Relaxed structures: KS

In KS, one S atom in 18 (site 1 of 2) was replaced by N, P or Se. All runs used one cell of 36 atoms, in which the atoms and the lattice relaxed.

N substituting for S (site 1 of 2) in KS (P-62m), 1 in 18, spin-polarized, relaxed in r2SCAN (VASP):
{"group": "R3", "cell": {"a": 14.656, "c": 17.439}, "sites": [["K", "9b", 0.0899, 0.8878, 0.1608], ["K", "9b", 0.0936, 0.8814, 0.8338], ["K", "9b", 0.0955, 0.8799, 0.501], ["K", "9b", 0.2044, 0.4342, 0.3325], ["K", "9b", 0.2045, 0.4357, 0.0014], ["K", "9b", 0.2067, 0.44, 0.6694], ["N", "3a", 0, 0, 0.0471], ["S", "3a", 0, 0, 0.2734], ["S", "3a", 0, 0, 0.3955], ["S", "3a", 0, 0, 0.6056], ["S", "3a", 0, 0, 0.7278], ["S", "3a", 0, 0, 0.9509], ["S", "9b", 0.0001, 0.6684, 0.0613], ["S", "9b", 0.0007, 0.6657, 0.6057], ["S", "9b", 0.0018, 0.3341, 0.7731], ["S", "9b", 0.002, 0.3345, 0.8944]]}

N substituting for S (site 1 of 2) in KS (P-62m), 1 in 18, spin-polarized, relaxed in PBEsol (VASP):
{"group": "R3", "cell": {"a": 14.569, "c": 17.122}, "sites": [["K", "9b", 0.0906, 0.8886, 0.1606], ["K", "9b", 0.0948, 0.8818, 0.8335], ["K", "9b", 0.0968, 0.8804, 0.5011], ["K", "9b", 0.2056, 0.4348, 0.3323], ["K", "9b", 0.2058, 0.4363, 0.0018], ["K", "9b", 0.208, 0.4406, 0.6691], ["N", "3a", 0, 0, 0.0479], ["S", "3a", 0, 0, 0.2734], ["S", "3a", 0, 0, 0.3975], ["S", "3a", 0, 0, 0.6042], ["S", "3a", 0, 0, 0.7285], ["S", "3a", 0, 0, 0.95], ["S", "9b", 0, 0.6684, 0.0624], ["S", "9b", 0.0005, 0.6656, 0.6045], ["S", "9b", 0.0021, 0.3343, 0.7719], ["S", "9b", 0.0022, 0.3347, 0.8955]]}

P substituting for S (site 1 of 2) in KS (P-62m), 1 in 18, spin-polarized, relaxed in r2SCAN (VASP):
{"group": "R3", "cell": {"a": 14.767, "c": 17.581}, "sites": [["K", "9b", 0.094, 0.8807, 0.4996], ["K", "9b", 0.0947, 0.8807, 0.8333], ["K", "9b", 0.0959, 0.8797, 0.168], ["K", "9b", 0.2016, 0.4302, 0.6665], ["K", "9b", 0.2046, 0.4357, 0.9998], ["K", "9b", 0.2048, 0.436, 0.3331], ["P", "3a", 0, 0, 0.0594], ["S", "3a", 0, 0, 0.2732], ["S", "3a", 0, 0, 0.3945], ["S", "3a", 0, 0, 0.6058], ["S", "3a", 0, 0, 0.7271], ["S", "3a", 0, 0, 0.9393], ["S", "9b", 0.0001, 0.6664, 0.9394], ["S", "9b", 0.0001, 0.6657, 0.0606], ["S", "9b", 0.0002, 0.3349, 0.1064], ["S", "9b", 0.0007, 0.3334, 0.5601]]}

P substituting for S (site 1 of 2) in KS (P-62m), 1 in 18, spin-polarized, relaxed in PBEsol (VASP):
{"group": "R3", "cell": {"a": 14.689, "c": 17.218}, "sites": [["K", "9b", 0.0952, 0.8813, 0.8328], ["K", "9b", 0.096, 0.8813, 0.1667], ["K", "9b", 0.0973, 0.8801, 0.5012], ["K", "9b", 0.2032, 0.4312, 0.0002], ["K", "9b", 0.206, 0.4364, 0.3328], ["K", "9b", 0.2062, 0.4368, 0.6665], ["P", "3a", 0, 0, 0.395], ["S", "3a", 0, 0, 0.0618], ["S", "3a", 0, 0, 0.272], ["S", "3a", 0, 0, 0.6046], ["S", "3a", 0, 0, 0.7284], ["S", "3a", 0, 0, 0.938], ["S", "9b", 0.0001, 0.6657, 0.3952], ["S", "9b", 0.0003, 0.6669, 0.6048], ["S", "9b", 0.0003, 0.3351, 0.4385], ["S", "9b", 0.0009, 0.3335, 0.8947]]}

Se substituting for S (site 1 of 2) in KS (P-62m), 1 in 18, relaxed in r2SCAN (VASP):
{"group": "R3", "cell": {"a": 14.774, "c": 17.56}, "sites": [["K", "9b", 0.0944, 0.881, 0.4995], ["K", "9b", 0.0951, 0.8806, 0.8332], ["K", "9b", 0.097, 0.8779, 0.1687], ["K", "9b", 0.2033, 0.433, 0.6658], ["K", "9b", 0.2048, 0.4357, 0.9993], ["K", "9b", 0.2049, 0.4363, 0.3336], ["S", "3a", 0, 0, 0.2721], ["S", "3a", 0, 0, 0.3937], ["S", "3a", 0, 0, 0.6056], ["S", "3a", 0, 0, 0.7271], ["S", "3a", 0, 0, 0.9359], ["S", "9b", 0.0003, 0.3342, 0.2268], ["S", "9b", 0.0005, 0.3344, 0.1062], ["S", "9b", 0.0005, 0.6667, 0.2727], ["S", "9b", 0.0007, 0.6673, 0.3941], ["Se", "3a", 0, 0, 0.0656]]}

Se substituting for S (site 1 of 2) in KS (P-62m), 1 in 18, relaxed in PBEsol (VASP):
{"group": "R3", "cell": {"a": 14.696, "c": 17.2}, "sites": [["K", "9b", 0.0955, 0.8817, 0.4995], ["K", "9b", 0.0963, 0.8813, 0.8334], ["K", "9b", 0.0984, 0.8783, 0.1686], ["K", "9b", 0.2047, 0.4338, 0.6659], ["K", "9b", 0.2063, 0.4365, 0.999], ["K", "9b", 0.2064, 0.4371, 0.3337], ["S", "3a", 0, 0, 0.2702], ["S", "3a", 0, 0, 0.3943], ["S", "3a", 0, 0, 0.6045], ["S", "3a", 0, 0, 0.7285], ["S", "3a", 0, 0, 0.935], ["S", "9b", 0, 0.6659, 0.062], ["S", "9b", 0.0001, 0.6672, 0.6048], ["S", "9b", 0.0003, 0.3344, 0.228], ["S", "9b", 0.0005, 0.3345, 0.1049], ["Se", "3a", 0, 0, 0.0675]]}
